Relaxed structures: Na2LiRhCl6

A uniaxial stress strained Na2LiRhCl6 along [0001]. Positive strain is tensile. The atoms and the rest of the lattice relaxed, so that the only stress is the imposed one.

Na2LiRhCl6 (R3), relaxed in r2SCAN+rVV10+SOC (our DFT code):
{"group": "R3", "cell": {"a": 6.384, "c": 19.357}, "sites": [["Cl", "9b", 0.0368, 0.3577, 0.9103], ["Cl", "9b", 0.0419, 0.6813, 0.768], ["Li", "3a", 0, 0, 0.83], ["Na", "3a", 0, 0, 0.5051], ["Na", "3a", 0, 0, 0.999], ["Rh", "3a", 0, 0, 0.1737]]}

Na2LiRhCl6 (R3), relaxed in vdW-DF (SIESTA):
{"group": "R3", "cell": {"a": 6.606, "c": 19.918}, "sites": [["Cl", "9b", 0.0367, 0.358, 0.9103], ["Cl", "9b", 0.0419, 0.6797, 0.7681], ["Li", "3a", 0, 0, 0.8283], ["Na", "3a", 0, 0, 0.5055], ["Na", "3a", 0, 0, 0.9994], ["Rh", "3a", 0, 0, 0.1741]]}

Na2LiRhCl6 (R3), -0.8% uniaxial strain along [0001], relaxed in r2SCAN (our DFT code):
{"group": "R3", "cell": {"a": 6.446, "c": 19.594}, "sites": [["Cl", "9b", 0.0116, 0.7094, 0.8977], ["Cl", "9b", 0.0157, 0.3093, 0.7577], ["Li", "3a", 0, 0, 0.1708], ["Na", "3a", 0, 0, 0.0007], ["Na", "3a", 0, 0, 0.4937], ["Rh", "3a", 0, 0, 0.8263]]}

Na2LiRhCl6 (R3), -0.8% uniaxial strain along [0001], relaxed in PBEsol (our DFT code):
{"group": "R3", "cell": {"a": 6.406, "c": 19.784}, "sites": [["Cl", "9b", 0.0123, 0.7117, 0.8966], ["Cl", "9b", 0.0188, 0.3094, 0.7593], ["Li", "3a", 0, 0, 0.1694], ["Na", "3a", 0, 0, 0.0002], ["Na", "3a", 0, 0, 0.4936], ["Rh", "3a", 0, 0, 0.8266]]}

Na2LiRhCl6 (R3), -0.8% uniaxial strain along [0001], relaxed in r2SCAN+rVV10+SOC (our DFT code):
{"group": "R3", "cell": {"a": 6.392, "c": 19.204}, "sites": [["Cl", "9b", 0.0113, 0.3081, 0.7559], ["Cl", "9b", 0.0149, 0.7087, 0.899], ["Li", "3a", 0, 0, 0.1705], ["Na", "3a", 0, 0, 0.0012], ["Na", "3a", 0, 0, 0.495], ["Rh", "3a", 0, 0, 0.8262]]}

Na2LiRhCl6 (R3), -0.8% uniaxial strain along [0001], relaxed in vdW-DF (SIESTA):
{"group": "R3", "cell": {"a": 6.615, "c": 19.763}, "sites": [["Cl", "9b", 0.0364, 0.3587, 0.9108], ["Cl", "9b", 0.042, 0.68, 0.7678], ["Li", "3a", 0, 0, 0.8278], ["Na", "3a", 0, 0, 0.5054], ["Na", "3a", 0, 0, 0.9991], ["Rh", "3a", 0, 0, 0.1742]]}

Na2LiRhCl6 (R3), +0.8% uniaxial strain along [0001], relaxed in r2SCAN (our DFT code):
{"group": "R3", "cell": {"a": 6.431, "c": 19.91}, "sites": [["Cl", "9b", 0.0403, 0.356, 0.9079], ["Cl", "9b", 0.0425, 0.6776, 0.7696], ["Li", "3a", 0, 0, 0.83], ["Na", "3a", 0, 0, 0.5065], ["Na", "3a", 0, 0, 0.9998], ["Rh", "3a", 0, 0, 0.1734]]}

Na2LiRhCl6 (R3), +0.8% uniaxial strain along [0001], relaxed in PBEsol (our DFT code):
{"group": "R3", "cell": {"a": 6.39, "c": 20.103}, "sites": [["Cl", "9b", 0.0115, 0.7114, 0.896], ["Cl", "9b", 0.0208, 0.3108, 0.7604], ["Li", "3a", 0, 0, 0.1686], ["Na", "3a", 0, 0, 0.4933], ["Na", "3a", 0, 0, 0.9996], ["Rh", "3a", 0, 0, 0.8269]]}

Na2LiRhCl6 (R3), +0.8% uniaxial strain along [0001], relaxed in r2SCAN+rVV10+SOC (our DFT code):
{"group": "R3", "cell": {"a": 6.376, "c": 19.514}, "sites": [["Cl", "9b", 0.0372, 0.3569, 0.9097], ["Cl", "9b", 0.0416, 0.6806, 0.7683], ["Li", "3a", 0, 0, 0.8304], ["Na", "3a", 0, 0, 0.5053], ["Na", "3a", 0, 0, 0.9993], ["Rh", "3a", 0, 0, 0.1735]]}

Na2LiRhCl6 (R3), +0.8% uniaxial strain along [0001], relaxed in vdW-DF (SIESTA):
{"group": "R3", "cell": {"a": 6.597, "c": 20.081}, "sites": [["Cl", "9b", 0.0369, 0.3574, 0.9098], ["Cl", "9b", 0.0418, 0.6794, 0.7684], ["Li", "3a", 0, 0, 0.8287], ["Na", "3a", 0, 0, 0.5056], ["Na", "3a", 0, 0, 0.9997], ["Rh", "3a", 0, 0, 0.1739]]}

Na2LiRhCl6 (R3), +1.6% uniaxial strain along [0001], relaxed in r2SCAN (our DFT code):
{"group": "R3", "cell": {"a": 6.424, "c": 20.068}, "sites": [["Cl", "9b", 0.0406, 0.3553, 0.9074], ["Cl", "9b", 0.0424, 0.6772, 0.7699], ["Li", "3a", 0, 0, 0.8304], ["Na", "3a", 0, 0, 0.0001], ["Na", "3a", 0, 0, 0.5066], ["Rh", "3a", 0, 0, 0.1733]]}

Na2LiRhCl6 (R3), +1.6% uniaxial strain along [0001], relaxed in PBEsol (our DFT code):
{"group": "R3", "cell": {"a": 6.383, "c": 20.263}, "sites": [["Cl", "9b", 0.0112, 0.7113, 0.8957], ["Cl", "9b", 0.0216, 0.3114, 0.7609], ["Li", "3a", 0, 0, 0.1684], ["Na", "3a", 0, 0, 0.4932], ["Na", "3a", 0, 0, 0.9993], ["Rh", "3a", 0, 0, 0.827]]}

Na2LiRhCl6 (R3), +1.6% uniaxial strain along [0001], relaxed in r2SCAN+rVV10+SOC (our DFT code):
{"group": "R3", "cell": {"a": 6.368, "c": 19.669}, "sites": [["Cl", "9b", 0.0136, 0.7081, 0.8981], ["Cl", "9b", 0.0147, 0.3105, 0.7575], ["Li", "3a", 0, 0, 0.1692], ["Na", "3a", 0, 0, 0.0004], ["Na", "3a", 0, 0, 0.4945], ["Rh", "3a", 0, 0, 0.8266]]}

Na2LiRhCl6 (R3), +1.6% uniaxial strain along [0001], relaxed in vdW-DF (SIESTA):
{"group": "R3", "cell": {"a": 6.588, "c": 20.241}, "sites": [["Cl", "9b", 0.0371, 0.3568, 0.9093], ["Cl", "9b", 0.0417, 0.6792, 0.7686], ["Li", "3a", 0, 0, 0.8291], ["Na", "3a", 0, 0, 0.5057], ["Na", "3a", 0, 0, 0.9999], ["Rh", "3a", 0, 0, 0.1738]]}

Na2LiRhCl6 (R3), +1.6% uniaxial strain along [0001], other dimensions held, relaxed in r2SCAN (our DFT code):
{"group": "R3", "cell": {"a": 6.438, "c": 20.068}, "sites": [["Cl", "9b", 0.0102, 0.7092, 0.8966], ["Cl", "9b", 0.0188, 0.3112, 0.7594], ["Li", "3a", 0, 0, 0.1698], ["Na", "3a", 0, 0, 0.4932], ["Na", "3a", 0, 0, 0.9999], ["Rh", "3a", 0, 0, 0.8267]]}

Na2LiRhCl6 (R3), +1.6% uniaxial strain along [0001], other dimensions held, relaxed in PBEsol (our DFT code):
{"group": "R3", "cell": {"a": 6.397, "c": 20.263}, "sites": [["Cl", "9b", 0.0106, 0.7114, 0.8956], ["Cl", "9b", 0.022, 0.3113, 0.761], ["Li", "3a", 0, 0, 0.1686], ["Na", "3a", 0, 0, 0.493], ["Na", "3a", 0, 0, 0.9993], ["Rh", "3a", 0, 0, 0.827]]}

Na2LiRhCl6 (R3), +1.6% uniaxial strain along [0001], other dimensions held, relaxed in r2SCAN+rVV10+SOC (our DFT code):
{"group": "R3", "cell": {"a": 6.384, "c": 19.669}, "sites": [["Cl", "9b", 0.038, 0.3563, 0.9091], ["Cl", "9b", 0.0416, 0.6797, 0.7687], ["Li", "3a", 0, 0, 0.8305], ["Na", "3a", 0, 0, 0.5057], ["Na", "3a", 0, 0, 0.9996], ["Rh", "3a", 0, 0, 0.1734]]}

Na2LiRhCl6 (R3), +1.6% uniaxial strain along [0001], other dimensions held, relaxed in vdW-DF (SIESTA):
{"group": "R3", "cell": {"a": 6.605, "c": 20.241}, "sites": [["Cl", "9b", 0.0376, 0.3571, 0.9092], ["Cl", "9b", 0.042, 0.6787, 0.7688], ["Li", "3a", 0, 0, 0.8288], ["Na", "3a", 0, 0, 0.5058], ["Na", "3a", 0, 0, 0.9999], ["Rh", "3a", 0, 0, 0.1739]]}
